Relaxed structures: TiCoSi

Films of TiCoSi with (010) faces were cut to different thicknesses. Each has the bulk's composition, and bare surfaces. Indices refer to the conventional cell of the ordered crystal (Pnma). The in-plane lattice was held at the bulk's, and all atoms relaxed.

The (010) surface of TiCoSi (Pnma), 3.7 Å film, relaxed in PBEsol (Quantum ESPRESSO):
12
Lattice="6.8122 0 0 0 6.0542 0 0 0 14.8374" pbc="T T F"
Si 3.699 0.887 6.401
Si 6.519 3.914 6.401
Co 5.885 1.629 6.506
Co 4.334 4.657 6.506
Ti 1.247 0.16 6.752
Ti 2.159 3.187 6.752
Ti 4.653 2.867 8.086
Ti 5.565 5.894 8.086
Co 2.479 1.398 8.331
Co 0.928 4.425 8.331
Si 0.293 2.14 8.437
Si 3.113 5.167 8.437

The (010) surface of TiCoSi (Pnma), 5.5 Å film, relaxed in PBEsol (Quantum ESPRESSO):
18
Lattice="6.8122 0 0 0 6.0542 0 0 0 16.6748" pbc="T T F"
Si 3.768 0.956 6.399
Si 6.45 3.983 6.399
Co 5.95 1.737 6.513
Co 4.268 4.764 6.513
Ti 1.176 0.217 6.703
Ti 2.231 3.244 6.703
Co 2.655 1.523 8.337
Si 0.419 2.168 8.337
Ti 4.714 3.003 8.337
Co 0.751 4.55 8.337
Si 2.988 5.195 8.337
Ti 5.505 6.03 8.337
Ti 1.176 0.217 9.971
Ti 2.231 3.244 9.971
Co 5.95 1.737 10.161
Co 4.268 4.764 10.161
Si 3.768 0.956 10.275
Si 6.45 3.983 10.275

The (010) surface of TiCoSi (Pnma), 7.3 Å film, relaxed in PBEsol (Quantum ESPRESSO):
24
Lattice="6.8122 0 0 0 6.0542 0 0 0 18.5122" pbc="T T F"
Si 3.997 1.29 6.301
Si 6.221 4.317 6.301
Ti 1.476 0.003 6.569
Ti 1.93 3.03 6.569
Co 6.29 1.985 6.666
Co 3.928 5.012 6.666
Ti 5.477 0.065 8.155
Ti 4.742 3.092 8.155
Co 2.934 0.849 8.322
Co 0.472 3.876 8.322
Si 0.791 1.622 8.427
Si 2.616 4.649 8.427
Si 4.197 1.405 10.085
Si 6.022 4.432 10.085
Co 6.34 2.178 10.19
Co 3.878 5.205 10.19
Ti 2.071 2.962 10.357
Ti 1.335 5.989 10.357
Co 2.884 1.042 11.847
Co 0.522 4.069 11.847
Ti 4.882 3.024 11.943
Ti 5.336 6.052 11.943
Si 0.591 1.737 12.211
Si 2.815 4.764 12.211
